Relaxed structures: Mg2SnSiN4

Hydrostatic pressure was applied to Mg2SnSiN4. The atoms and the lattice relaxed at each pressure.

Mg2SnSiN4 (I-4), at 2 GPa, relaxed in PBEsol (VASP):
{"group": "I-4", "cell": {"a": 4.692, "c": 8.755}, "sites": [["Mg", "2a", 0, 0, 0], ["Mg", "2d", 0, 0.5, 0.75], ["N", "8g", 0.2193, 0.7796, 0.3875], ["Si", "2b", 0, 0, 0.5], ["Sn", "2c", 0, 0.5, 0.25]]}

Mg2SnSiN4 (I-4), at 4 GPa, relaxed in PBEsol (VASP):
{"group": "I-4", "cell": {"a": 4.675, "c": 8.713}, "sites": [["Mg", "2a", 0, 0, 0], ["Mg", "2d", 0, 0.5, 0.75], ["N", "8g", 0.2201, 0.7796, 0.3875], ["Si", "2b", 0, 0, 0.5], ["Sn", "2c", 0, 0.5, 0.25]]}

Mg2SnSiN4 (I-4), at 8 GPa, relaxed in PBEsol (VASP):
{"group": "I-4", "cell": {"a": 4.645, "c": 8.629}, "sites": [["Mg", "2a", 0, 0, 0], ["Mg", "2d", 0, 0.5, 0.75], ["N", "8g", 0.2205, 0.2215, 0.6124], ["Si", "2b", 0, 0, 0.5], ["Sn", "2c", 0, 0.5, 0.25]]}
